Relaxed structures: HfZrTi2O8

Biaxial strain was applied to HfZrTi2O8 in the (001) plane. Positive strain is tensile. Indices refer to the conventional cell of the ordered crystal (C222). On the tetragonal axes of the simpler crystal in which Zr and Hf aren't told apart, (001) is of the type {110}. The atoms and the rest of the lattice relaxed, so that the only stress is the imposed one.

HfZrTi2O8 (C222), +1.5% biaxial strain in the (001) plane, relaxed in PBE (VASP):
{"group": "C222", "cell": {"a": 5.62, "b": 10.357, "c": 5.441}, "sites": [["Hf", "2b", 0, 0.5, 0], ["O", "4g", 0, 0.2901, 0], ["O", "4h", 0, 0.2117, 0.5], ["O", "8l", 0.2492, 0.4434, 0.7512], ["Ti", "4k", 0.25, 0.25, 0.7503], ["Zr", "2d", 0, 0, 0.5]]}

HfZrTi2O8 (C222), +3% biaxial strain in the (001) plane, relaxed in PBE (VASP):
{"group": "C222", "cell": {"a": 5.703, "b": 10.511, "c": 5.344}, "sites": [["Hf", "2d", 0, 0, 0.5], ["O", "4g", 0, 0.2901, 0], ["O", "4h", 0, 0.2082, 0.5], ["O", "8l", 0.2491, 0.058, 0.749], ["Ti", "4k", 0.25, 0.25, 0.7498], ["Zr", "2b", 0, 0.5, 0]]}

HfZrTi2O8 (C222), +4.5% biaxial strain in the (001) plane, relaxed in PBE (VASP):
{"group": "C222", "cell": {"a": 5.786, "b": 10.664, "c": 5.248}, "sites": [["Hf", "2b", 0, 0.5, 0], ["O", "4g", 0, 0.2936, 0], ["O", "4h", 0, 0.2081, 0.5], ["O", "8l", 0.2489, 0.4407, 0.7509], ["Ti", "4k", 0.25, 0.25, 0.7502], ["Zr", "2d", 0, 0, 0.5]]}

HfZrTi2O8 (C222), +4.5% biaxial strain in the (001) plane, other dimensions held, relaxed in PBE (VASP):
{"group": "C222", "cell": {"a": 5.786, "b": 10.664, "c": 5.537}, "sites": [["Hf", "2b", 0, 0.5, 0], ["O", "4g", 0, 0.2937, 0], ["O", "4h", 0, 0.2078, 0.5], ["O", "8l", 0.2489, 0.4417, 0.7513], ["Ti", "4k", 0.25, 0.25, 0.7504], ["Zr", "2d", 0, 0, 0.5]]}
